Relaxed structures: Cd2SSe

In Cd2SSe, every Cd atom was replaced by Mg or Hg. Each began in the structure of Cd2SSe, and the atoms and the lattice relaxed within its symmetry.

Hg2SSe (R3m), relaxed in PBEsol (Quantum ESPRESSO):
{"group": "R3m", "cell": {"a": 4.247, "c": 20.859}, "sites": [["Hg", "3a", 0, 0, 0.0039], ["Hg", "3a", 0, 0, 0.4965], ["S", "3a", 0, 0, 0.1256], ["Se", "3a", 0, 0, 0.624]]}
